Relaxed structures: LiNa2CuSe2

In LiNa2CuSe2, one Se atom in 18 (next to 3 Cu) was replaced by As or Br. All runs used one cell of 54 atoms, in which the atoms and the lattice relaxed.

As substituting for Se (next to 3 Cu) in LiNa2CuSe2 (P-6m2), 1 in 18, relaxed in PBEsol:
{"group": "R3m", "cell": {"a": 12.404, "c": 23.962}, "sites": [["As", "3a", 0, 0, 0.9998], ["Cu", "9b", 0.1088, 0.2176, 0.9998], ["Cu", "9b", 0.1104, 0.5552, 0.3333], ["Cu", "9b", 0.111, 0.5555, 0.0002], ["Li", "3a", 0, 0, 0.1637], ["Li", "3a", 0, 0, 0.4992], ["Li", "3a", 0, 0, 0.8365], ["Li", "18c", 0.0002, 0.3338, 0.5001], ["Na", "9b", 0.218, 0.109, 0.9158], ["Na", "9b", 0.2181, 0.109, 0.0839], ["Na", "9b", 0.221, 0.442, 0.0853], ["Na", "9b", 0.2212, 0.1106, 0.7515], ["Na", "9b", 0.2221, 0.4442, 0.915], ["Na", "9b", 0.2222, 0.1111, 0.5818], ["Se", "3a", 0, 0, 0.3348], ["Se", "3a", 0, 0, 0.6656], ["Se", "9b", 0.1105, 0.5552, 0.8361], ["Se", "9b", 0.1105, 0.5553, 0.497], ["Se", "9b", 0.1109, 0.5555, 0.1668], ["Se", "18c", 0.0006, 0.3338, 0]]}

Br substituting for Se (next to 3 Cu) in LiNa2CuSe2 (P-6m2), 1 in 18, relaxed in PBEsol:
{"group": "R3m", "cell": {"a": 12.553, "c": 23.78}, "sites": [["Br", "3a", 0, 0, 0.9997], ["Cu", "9b", 0.0875, 0.5437, 0.6674], ["Cu", "9b", 0.11, 0.2201, 0.666], ["Cu", "9b", 0.1103, 0.2207, 0.3331], ["Li", "3a", 0, 0, 0.1626], ["Li", "3a", 0, 0, 0.5065], ["Li", "3a", 0, 0, 0.8331], ["Li", "18c", 0.0003, 0.3334, 0.1665], ["Na", "9b", 0.2147, 0.1074, 0.4187], ["Na", "9b", 0.2164, 0.1082, 0.2477], ["Na", "9b", 0.2181, 0.4361, 0.7505], ["Na", "9b", 0.2194, 0.4387, 0.5827], ["Na", "9b", 0.2206, 0.4413, 0.2494], ["Na", "9b", 0.2218, 0.1109, 0.7511], ["Se", "3a", 0, 0, 0.3325], ["Se", "3a", 0, 0, 0.6661], ["Se", "9b", 0.1108, 0.2215, 0.1631], ["Se", "9b", 0.1109, 0.2218, 0.8358], ["Se", "9b", 0.111, 0.2219, 0.5011], ["Se", "18c", 0.0039, 0.3357, 0.3334]]}
